Relaxed structures: Ni3AuInBi

One point defect at a time was put into Ni3AuInBi: Ni vacancy (next to 2 Au, 3 Bi, 3 In and 6 Ni); Ni vacancy (next to 3 Au, 3 Bi, 2 In and 6 Ni). The perfect cell has 36 atoms. Its lattice was held, and the atoms relaxed.

Ni3AuInBi (P3m1), relaxed in r2SCAN:
{"group": "P3m1", "cell": {"a": 4.444, "c": 5.462}, "sites": [["Au", "1a", 0, 0, 0.0265], ["Bi", "1b", "1/3", "2/3", 0.6892], ["In", "1c", "2/3", "1/3", 0.2884], ["Ni", "1a", 0, 0, 0.5135], ["Ni", "1b", "1/3", "2/3", 0.1925], ["Ni", "1c", "2/3", "1/3", 0.7899]]}

Ni3AuInBi (P3m1), relaxed in PBEsol:
{"group": "P3m1", "cell": {"a": 4.42, "c": 5.424}, "sites": [["Au", "1a", 0, 0, 0.0237], ["Bi", "1b", "1/3", "2/3", 0.6896], ["In", "1c", "2/3", "1/3", 0.2896], ["Ni", "1a", 0, 0, 0.5122], ["Ni", "1b", "1/3", "2/3", 0.1918], ["Ni", "1c", "2/3", "1/3", 0.793]]}

Ni3AuInBi (P3m1), relaxed in r2SCAN+rVV10:
{"group": "P3m1", "cell": {"a": 4.423, "c": 5.433}, "sites": [["Au", "1a", 0, 0, 0.0253], ["Bi", "1b", "1/3", "2/3", 0.6889], ["In", "1c", "2/3", "1/3", 0.2893], ["Ni", "1a", 0, 0, 0.5131], ["Ni", "1b", "1/3", "2/3", 0.1918], ["Ni", "1c", "2/3", "1/3", 0.7915]]}

A neutral Ni vacancy (next to 2 Au, 3 Bi, 3 In and 6 Ni) in Ni3AuInBi (P3m1), 36-atom cell, relaxed in r2SCAN:
{"group": "P31m", "cell": {"a": 7.697, "c": 10.925}, "sites": [["Au", "1a", 0, 0, 0.4768], ["Au", "1a", 0, 0, 0.9806], ["Au", "2b", "1/3", "2/3", 0.4853], ["Au", "2b", "1/3", "2/3", 0.9881], ["Bi", "3c", 0, 0.6672, 0.6578], ["Bi", "3c", 0, 0.6935, 0.16], ["In", "3c", 0, 0.3323, 0.8556], ["In", "3c", 0, 0.3392, 0.3542], ["Ni", "1a", 0, 0, 0.738], ["Ni", "2b", "1/3", "2/3", 0.2378], ["Ni", "2b", "1/3", "2/3", 0.7423], ["Ni", "3c", 0, 0.333, 0.6019], ["Ni", "3c", 0, 0.3653, 0.1044], ["Ni", "3c", 0, 0.6621, 0.9089], ["Ni", "3c", 0, 0.6701, 0.4086]]}

A neutral Ni vacancy (next to 2 Au, 3 Bi, 3 In and 6 Ni) in Ni3AuInBi (P3m1), 36-atom cell, relaxed in PBEsol:
{"group": "P31m", "cell": {"a": 7.656, "c": 10.848}, "sites": [["Au", "1a", 0, 0, 0.019], ["Au", "1a", 0, 0, 0.5216], ["Au", "2b", "1/3", "2/3", 0.0104], ["Au", "2b", "1/3", "2/3", 0.5131], ["Bi", "3c", 0, 0.3031, 0.8401], ["Bi", "3c", 0, 0.3342, 0.3425], ["In", "3c", 0, 0.6606, 0.6466], ["In", "3c", 0, 0.6695, 0.1449], ["Ni", "1a", 0, 0, 0.2628], ["Ni", "2b", "1/3", "2/3", 0.2562], ["Ni", "2b", "1/3", "2/3", 0.7613], ["Ni", "3c", 0, 0.3302, 0.5913], ["Ni", "3c", 0, 0.3402, 0.091], ["Ni", "3c", 0, 0.6321, 0.8968], ["Ni", "3c", 0, 0.6688, 0.3997]]}

A neutral Ni vacancy (next to 2 Au, 3 Bi, 3 In and 6 Ni) in Ni3AuInBi (P3m1), 36-atom cell, relaxed in r2SCAN+rVV10:
{"group": "P31m", "cell": {"a": 7.661, "c": 10.865}, "sites": [["Au", "1a", 0, 0, 0.0178], ["Au", "1a", 0, 0, 0.5228], ["Au", "2b", "1/3", "2/3", 0.0116], ["Au", "2b", "1/3", "2/3", 0.514], ["Bi", "3c", 0, 0.3064, 0.8398], ["Bi", "3c", 0, 0.3328, 0.3422], ["In", "3c", 0, 0.6614, 0.6463], ["In", "3c", 0, 0.6681, 0.1449], ["Ni", "1a", 0, 0, 0.2612], ["Ni", "2b", "1/3", "2/3", 0.2575], ["Ni", "2b", "1/3", "2/3", 0.7617], ["Ni", "3c", 0, 0.3305, 0.5913], ["Ni", "3c", 0, 0.338, 0.091], ["Ni", "3c", 0, 0.6354, 0.8963], ["Ni", "3c", 0, 0.6672, 0.3988]]}

A neutral Ni vacancy (next to 3 Au, 3 Bi, 2 In and 6 Ni) in Ni3AuInBi (P3m1), 36-atom cell, relaxed in r2SCAN:
{"group": "P31m", "cell": {"a": 7.697, "c": 10.925}, "sites": [["Au", "3c", 0, 0.6524, 0.9899], ["Au", "3c", 0, 0.6672, 0.4866], ["Bi", "3c", 0, 0.3079, 0.1502], ["Bi", "3c", 0, 0.3345, 0.6533], ["In", "1a", 0, 0, 0.3633], ["In", "1a", 0, 0, 0.8618], ["In", "2b", "1/3", "2/3", 0.3546], ["In", "2b", "1/3", "2/3", 0.8566], ["Ni", "1a", 0, 0, 0.611], ["Ni", "2b", "1/3", "2/3", 0.1108], ["Ni", "2b", "1/3", "2/3", 0.6043], ["Ni", "3c", 0, 0.3255, 0.9003], ["Ni", "3c", 0, 0.3327, 0.3979], ["Ni", "3c", 0, 0.6319, 0.2429], ["Ni", "3c", 0, 0.6715, 0.7481]]}

A neutral Ni vacancy (next to 3 Au, 3 Bi, 2 In and 6 Ni) in Ni3AuInBi (P3m1), 36-atom cell, relaxed in PBEsol:
{"group": "P31m", "cell": {"a": 7.656, "c": 10.848}, "sites": [["Au", "3c", 0, 0.3322, 0.512], ["Au", "3c", 0, 0.3474, 0.0091], ["Bi", "3c", 0, 0.6653, 0.347], ["Bi", "3c", 0, 0.6947, 0.8502], ["In", "1a", 0, 0, 0.1367], ["In", "1a", 0, 0, 0.6369], ["In", "2b", "1/3", "2/3", 0.144], ["In", "2b", "1/3", "2/3", 0.6462], ["Ni", "1a", 0, 0, 0.3891], ["Ni", "2b", "1/3", "2/3", 0.3976], ["Ni", "2b", "1/3", "2/3", 0.8908], ["Ni", "3c", 0, 0.3284, 0.2519], ["Ni", "3c", 0, 0.3681, 0.7565], ["Ni", "3c", 0, 0.6664, 0.6014], ["Ni", "3c", 0, 0.6734, 0.0998]]}

A neutral Ni vacancy (next to 3 Au, 3 Bi, 2 In and 6 Ni) in Ni3AuInBi (P3m1), 36-atom cell, relaxed in r2SCAN+rVV10:
{"group": "P31m", "cell": {"a": 7.661, "c": 10.865}, "sites": [["Au", "3c", 0, 0.3327, 0.5126], ["Au", "3c", 0, 0.3468, 0.0096], ["Bi", "3c", 0, 0.6657, 0.3466], ["Bi", "3c", 0, 0.6923, 0.8498], ["In", "1a", 0, 0, 0.138], ["In", "1a", 0, 0, 0.6382], ["In", "2b", "1/3", "2/3", 0.1438], ["In", "2b", "1/3", "2/3", 0.6458], ["Ni", "1a", 0, 0, 0.3901], ["Ni", "2b", "1/3", "2/3", 0.3963], ["Ni", "2b", "1/3", "2/3", 0.89], ["Ni", "3c", 0, 0.3293, 0.252], ["Ni", "3c", 0, 0.3658, 0.7567], ["Ni", "3c", 0, 0.6672, 0.6016], ["Ni", "3c", 0, 0.6739, 0.0996]]}
